Relaxed structures: Mg2GaPN4

The amount of Cu in Mg2GaPN4 was varied, by putting it in place of one Mg atom in cells of 32 and 16 atoms. In each cell the atoms and the lattice relaxed.

Cu substituting for Mg in Mg2GaPN4 (Pmn21), 12.5% Cu, spin-polarized, relaxed in r2SCAN:
32
Lattice="-0.0069 5.6355 5.0904 0.0087 -5.6306 5.085 6.0961 -0.011 -5.0867" pbc="T T T"
Mg 4.557 0.957 -2.545
N 6.069 -2.218 -0.568
N 4.745 1.067 -0.465
Cu 1.489 -1 0.027
Mg 4.54 -0.95 -0.002
Ga 3.044 1.989 0.038
P 6.095 -3.75 0.051
N 6.098 -3.694 1.69
N 3.049 -3.424 1.977
N 3.049 2.209 1.977
N 1.687 -1.057 2.144
N 4.418 -1.056 2.084
N 4.406 4.569 2.106
Mg 1.531 0.951 2.521
Ga 0.009 -2.005 2.576
P 3.06 -1.896 2.597
Mg 4.557 0.956 2.557
P 3.021 3.746 2.56
N 3.1 -1.947 4.24
N 2.963 3.71 4.223
N 0.055 3.421 4.509
N 1.365 -4.571 4.635
N 1.369 1.05 4.621
N 4.719 1.062 4.638
Mg 1.522 -0.965 5.037
Mg 4.643 -0.948 5.103
P 0.023 1.872 5.141
Ga 3.028 2.006 5.13
N 0.009 1.936 6.776
N 1.693 -1.055 7.114
Ga 0.02 -1.981 7.641
Mg 1.537 0.937 7.659

Cu substituting for Mg in Mg2GaPN4 (Pmn21), 12.5% Cu, spin-polarized, relaxed in PBEsol:
32
Lattice="-0.01 5.6485 5.0971 0.0082 -5.6422 5.0901 6.0854 -0.0132 -5.0947" pbc="T T T"
Mg 4.547 0.956 -2.548
N 6.056 -2.226 -0.576
N 4.731 1.067 -0.469
P 6.081 -3.761 0.049
Cu 1.485 -0.982 0.045
Mg 4.522 -0.951 -0.004
Ga 3.036 1.991 0.037
N 6.085 -3.697 1.691
N 3.042 -3.435 1.973
N 3.041 2.213 1.976
N 1.682 -1.06 2.138
N 4.415 -1.057 2.083
N 4.398 4.581 2.111
Mg 1.526 0.948 2.519
Ga 0.009 -2.011 2.575
P 3.057 -1.903 2.593
Mg 4.546 0.955 2.562
P 3.011 3.753 2.562
N 3.1 -1.954 4.242
N 2.941 3.718 4.229
N 0.061 3.431 4.515
N 1.363 -4.592 4.646
N 1.366 1.047 4.622
N 4.7 1.062 4.643
Mg 1.519 -0.967 5.042
Mg 4.646 -0.946 5.113
P 0.022 1.877 5.146
Ga 3.015 2.013 5.134
N 0.007 1.942 6.785
N 1.685 -1.053 7.116
Ga 0.021 -1.982 7.653
Mg 1.531 0.934 7.675

Cu substituting for Mg in Mg2GaPN4 (Pmn21), 25% Cu, spin-polarized, relaxed in r2SCAN:
16
Lattice="0.042 -0.0136 -5.0703 -0.0431 -5.6364 -0.0152 -6.0719 -0.0462 0.0504" pbc="T T T"
P -6.038 -3.827 -4.96
Ga -3.022 -3.648 -5.025
Cu -4.61 -0.972 -5.029
N -6.058 -3.763 -3.328
N -3.029 -3.455 -3.093
N -4.424 -1.105 -2.989
N -1.685 -1.076 -2.985
Mg -4.52 -4.75 -2.499
Mg -1.519 -4.703 -2.535
Ga -6.062 -2.06 -2.461
P -3.041 -1.926 -2.495
N -3.07 -1.946 -0.858
N -1.37 -4.574 -0.461
N -6.057 -2.279 -0.509
N -4.704 -4.627 -0.405
Mg -1.521 -0.949 0.008

Cu substituting for Mg in Mg2GaPN4 (Pmn21), 25% Cu, spin-polarized, relaxed in PBEsol:
16
Lattice="0.0171 -0.0143 -5.0712 0 -5.6491 -0.0159 -6.062 0.0001 0.0205" pbc="T T T"
Mg -1.474 -0.948 -5.062
P -6.038 -3.783 -4.999
Ga -3.033 -3.648 -5.031
N -6.045 -3.717 -3.362
N -3.02 -3.444 -3.099
N -4.382 -1.072 -3.017
N -1.657 -1.068 -2.98
Mg -4.518 -4.734 -2.524
Mg -1.516 -4.701 -2.535
Ga -6.033 -2.015 -2.5
P -3.025 -1.908 -2.508
N -3.061 -1.933 -0.852
N -6.033 -2.229 -0.555
N -1.366 -4.569 -0.463
N -4.695 -4.605 -0.438
Cu -4.589 -0.931 -0.011
